Relaxed structures: Pt9Zn2Sn

In Pt9Zn2Sn, one Pt atom in 18 (site 2 of 4) was replaced by Al, Pd or Ag. All runs used one cell of 24 atoms, in which the atoms and the lattice relaxed.

Pt9Zn2Sn (P4/mmm), relaxed in r2SCAN+SOC (our DFT code):
{"group": "P4/mmm", "cell": {"a": 3.941, "c": 11.798}, "sites": [["Pt", "1a", 0, 0, 0], ["Pt", "2e", 0, 0.5, 0.5], ["Pt", "2g", 0, 0, 0.3373], ["Pt", "4i", 0, 0.5, 0.1753], ["Sn", "1c", 0.5, 0.5, 0], ["Zn", "2h", 0.5, 0.5, 0.339]]}

Pt9Zn2Sn (P4/mmm), relaxed in HSE06 (our DFT code):
{"group": "P4/mmm", "cell": {"a": 3.935, "c": 11.78}, "sites": [["Pt", "1a", 0, 0, 0], ["Pt", "2e", 0, 0.5, 0.5], ["Pt", "2g", 0, 0, 0.3378], ["Pt", "4i", 0, 0.5, 0.175], ["Sn", "1c", 0.5, 0.5, 0], ["Zn", "2h", 0.5, 0.5, 0.3387]]}

Pt9Zn2Sn (P4/mmm), relaxed in rev-vdW-DF2 (CP2K):
{"group": "P4/mmm", "cell": {"a": 3.968, "c": 11.898}, "sites": [["Pt", "1a", 0, 0, 0], ["Pt", "2e", 0, 0.5, 0.5], ["Pt", "2g", 0, 0, 0.338], ["Pt", "4i", 0, 0.5, 0.1773], ["Sn", "1c", 0.5, 0.5, 0], ["Zn", "2h", 0.5, 0.5, 0.3396]]}

Al substituting for Pt (site 2 of 4) in Pt9Zn2Sn (P4/mmm), 1 in 18, relaxed in r2SCAN (our DFT code):
{"group": "Fmmm", "cell": {"a": 7.729, "b": 7.964, "c": 23.754}, "sites": [["Al", "4b", 0, 0, 0.5], ["Pt", "4a", 0, 0, 0], ["Pt", "8d", 0.25, 0, 0.25], ["Pt", "8e", 0.25, 0.25, 0], ["Pt", "8i", 0, 0, 0.1637], ["Pt", "8i", 0, 0, 0.3357], ["Pt", "16j", 0.25, 0.25, 0.1608], ["Pt", "16n", 0.2332, 0, 0.4208], ["Sn", "8c", 0, 0.25, 0.25], ["Zn", "16m", 0, 0.2358, 0.0823]]}

Al substituting for Pt (site 2 of 4) in Pt9Zn2Sn (P4/mmm), 1 in 18, relaxed in PBEsol (our DFT code):
{"group": "Fmmm", "cell": {"a": 7.701, "b": 7.925, "c": 23.614}, "sites": [["Al", "4b", 0, 0, 0.5], ["Pt", "4a", 0, 0, 0], ["Pt", "8d", 0.25, 0, 0.25], ["Pt", "8e", 0.25, 0.25, 0], ["Pt", "8i", 0, 0, 0.1637], ["Pt", "8i", 0, 0, 0.336], ["Pt", "16j", 0.25, 0.25, 0.161], ["Pt", "16n", 0.2352, 0, 0.4205], ["Sn", "8c", 0, 0.25, 0.25], ["Zn", "16m", 0, 0.2371, 0.0822]]}

Al substituting for Pt (site 2 of 4) in Pt9Zn2Sn (P4/mmm), 1 in 18, relaxed in r2SCAN+SOC (our DFT code):
{"group": "Fmmm", "cell": {"a": 7.736, "b": 7.953, "c": 23.73}, "sites": [["Al", "4b", 0, 0, 0.5], ["Pt", "4a", 0, 0, 0], ["Pt", "8d", 0.25, 0, 0.25], ["Pt", "8e", 0.25, 0.25, 0], ["Pt", "8i", 0, 0, 0.1634], ["Pt", "8i", 0, 0, 0.3358], ["Pt", "16j", 0.25, 0.25, 0.161], ["Pt", "16n", 0.2338, 0, 0.4207], ["Sn", "8c", 0, 0.25, 0.25], ["Zn", "16m", 0, 0.2367, 0.0823]]}

Al substituting for Pt (site 2 of 4) in Pt9Zn2Sn (P4/mmm), 1 in 18, relaxed in HSE06 (our DFT code):
{"group": "Fmmm", "cell": {"a": 7.726, "b": 7.932, "c": 23.754}, "sites": [["Al", "4b", 0, 0, 0.5], ["Pt", "4a", 0, 0, 0], ["Pt", "8d", 0.25, 0, 0.25], ["Pt", "8e", 0.25, 0.25, 0], ["Pt", "8i", 0, 0, 0.1642], ["Pt", "8i", 0, 0, 0.3361], ["Pt", "16j", 0.25, 0.25, 0.1612], ["Pt", "16n", 0.2347, 0, 0.4209], ["Sn", "8c", 0, 0.25, 0.25], ["Zn", "16m", 0, 0.2359, 0.0829]]}

Pd substituting for Pt (site 2 of 4) in Pt9Zn2Sn (P4/mmm), 1 in 18, relaxed in r2SCAN (our DFT code):
{"group": "Fmmm", "cell": {"a": 7.884, "b": 7.89, "c": 23.569}, "sites": [["Pd", "4b", 0, 0, 0.5], ["Pt", "4a", 0, 0, 0], ["Pt", "8d", 0.25, 0, 0.25], ["Pt", "8e", 0.25, 0.25, 0], ["Pt", "8i", 0, 0, 0.1629], ["Pt", "8i", 0, 0, 0.338], ["Pt", "16j", 0.25, 0.25, 0.1623], ["Pt", "16n", 0.2489, 0, 0.0812], ["Sn", "8c", 0, 0.25, 0.25], ["Zn", "16m", 0, 0.2489, 0.4199]]}

Pd substituting for Pt (site 2 of 4) in Pt9Zn2Sn (P4/mmm), 1 in 18, relaxed in PBEsol (our DFT code):
{"group": "Fmmm", "cell": {"a": 7.843, "b": 7.851, "c": 23.443}, "sites": [["Pd", "4b", 0, 0, 0.5], ["Pt", "4a", 0, 0, 0], ["Pt", "8d", 0.25, 0, 0.25], ["Pt", "8e", 0.25, 0.25, 0], ["Pt", "8i", 0, 0, 0.1627], ["Pt", "8i", 0, 0, 0.338], ["Pt", "16j", 0.25, 0.25, 0.1623], ["Pt", "16n", 0.2492, 0, 0.0813], ["Sn", "8c", 0, 0.25, 0.25], ["Zn", "16m", 0, 0.2488, 0.42]]}

Pd substituting for Pt (site 2 of 4) in Pt9Zn2Sn (P4/mmm), 1 in 18, relaxed in r2SCAN+SOC (our DFT code):
{"group": "Fmmm", "cell": {"a": 7.882, "b": 7.883, "c": 23.576}, "sites": [["Pd", "4b", 0, 0, 0.5], ["Pt", "4a", 0, 0, 0], ["Pt", "8c", 0, 0.25, 0.25], ["Pt", "8e", 0.25, 0.25, 0], ["Pt", "8i", 0, 0, 0.1629], ["Pt", "8i", 0, 0, 0.3381], ["Pt", "16j", 0.25, 0.25, 0.1624], ["Pt", "16m", 0, 0.2486, 0.0813], ["Sn", "8d", 0.25, 0, 0.25], ["Zn", "16n", 0.2485, 0, 0.4197]]}

Pd substituting for Pt (site 2 of 4) in Pt9Zn2Sn (P4/mmm), 1 in 18, relaxed in HSE06 (our DFT code):
{"group": "Fmmm", "cell": {"a": 7.878, "b": 7.878, "c": 23.504}, "sites": [["Pd", "4b", 0, 0, 0.5], ["Pt", "4a", 0, 0, 0], ["Pt", "8c", 0, 0.25, 0.25], ["Pt", "8e", 0.25, 0.25, 0], ["Pt", "8i", 0, 0, 0.1631], ["Pt", "8i", 0, 0, 0.3377], ["Pt", "16j", 0.25, 0.25, 0.1626], ["Pt", "16m", 0, 0.249, 0.0811], ["Sn", "8d", 0.25, 0, 0.25], ["Zn", "16n", 0.249, 0, 0.4197]]}

Ag substituting for Pt (site 2 of 4) in Pt9Zn2Sn (P4/mmm), 1 in 18, relaxed in r2SCAN (our DFT code):
{"group": "Fmmm", "cell": {"a": 7.881, "b": 7.928, "c": 23.615}, "sites": [["Ag", "4b", 0, 0, 0.5], ["Pt", "4a", 0, 0, 0], ["Pt", "8d", 0.25, 0, 0.25], ["Pt", "8e", 0.25, 0.25, 0], ["Pt", "8i", 0, 0, 0.1652], ["Pt", "8i", 0, 0, 0.3384], ["Pt", "16j", 0.25, 0.25, 0.1626], ["Pt", "16n", 0.246, 0, 0.0819], ["Sn", "8c", 0, 0.25, 0.25], ["Zn", "16m", 0, 0.2472, 0.0814]]}

Ag substituting for Pt (site 2 of 4) in Pt9Zn2Sn (P4/mmm), 1 in 18, relaxed in PBEsol (our DFT code):
{"group": "Fmmm", "cell": {"a": 7.835, "b": 7.89, "c": 23.481}, "sites": [["Ag", "4b", 0, 0, 0.5], ["Pt", "4a", 0, 0, 0], ["Pt", "8d", 0.25, 0, 0.25], ["Pt", "8e", 0.25, 0.25, 0], ["Pt", "8i", 0, 0, 0.1648], ["Pt", "8i", 0, 0, 0.3382], ["Pt", "16j", 0.25, 0.25, 0.1626], ["Pt", "16n", 0.2464, 0, 0.0819], ["Sn", "8c", 0, 0.25, 0.25], ["Zn", "16m", 0, 0.2481, 0.0811]]}

Ag substituting for Pt (site 2 of 4) in Pt9Zn2Sn (P4/mmm), 1 in 18, relaxed in r2SCAN+SOC (our DFT code):
{"group": "Fmmm", "cell": {"a": 7.885, "b": 7.913, "c": 23.618}, "sites": [["Ag", "4b", 0, 0, 0.5], ["Pt", "4a", 0, 0, 0], ["Pt", "8d", 0.25, 0, 0.25], ["Pt", "8e", 0.25, 0.25, 0], ["Pt", "8i", 0, 0, 0.1651], ["Pt", "8i", 0, 0, 0.3385], ["Pt", "16j", 0.25, 0.25, 0.1626], ["Pt", "16n", 0.2456, 0, 0.0819], ["Sn", "8c", 0, 0.25, 0.25], ["Zn", "16m", 0, 0.2476, 0.0816]]}

Ag substituting for Pt (site 2 of 4) in Pt9Zn2Sn (P4/mmm), 1 in 18, relaxed in HSE06 (our DFT code):
{"group": "Fmmm", "cell": {"a": 7.875, "b": 7.918, "c": 23.563}, "sites": [["Ag", "4b", 0, 0, 0.5], ["Pt", "4a", 0, 0, 0], ["Pt", "8d", 0.25, 0, 0.25], ["Pt", "8e", 0.25, 0.25, 0], ["Pt", "8i", 0, 0, 0.1659], ["Pt", "8i", 0, 0, 0.3378], ["Pt", "16j", 0.25, 0.25, 0.1629], ["Pt", "16n", 0.2457, 0, 0.0821], ["Sn", "8c", 0, 0.25, 0.25], ["Zn", "16m", 0, 0.2474, 0.0816]]}

Ag substituting for Pt (site 2 of 4) in Pt9Zn2Sn (P4/mmm), 1 in 18, relaxed in rev-vdW-DF2 (CP2K):
{"group": "Fmmm", "cell": {"a": 7.939, "b": 7.973, "c": 23.808}, "sites": [["Ag", "4b", 0, 0, 0.5], ["Pt", "4a", 0, 0, 0], ["Pt", "8d", 0.25, 0, 0.25], ["Pt", "8e", 0.25, 0.25, 0], ["Pt", "8i", 0, 0, 0.164], ["Pt", "8i", 0, 0, 0.3393], ["Pt", "16j", 0.25, 0.25, 0.1617], ["Pt", "16n", 0.2454, 0, 0.0816], ["Sn", "8c", 0, 0.25, 0.25], ["Zn", "16m", 0, 0.2494, 0.0815]]}
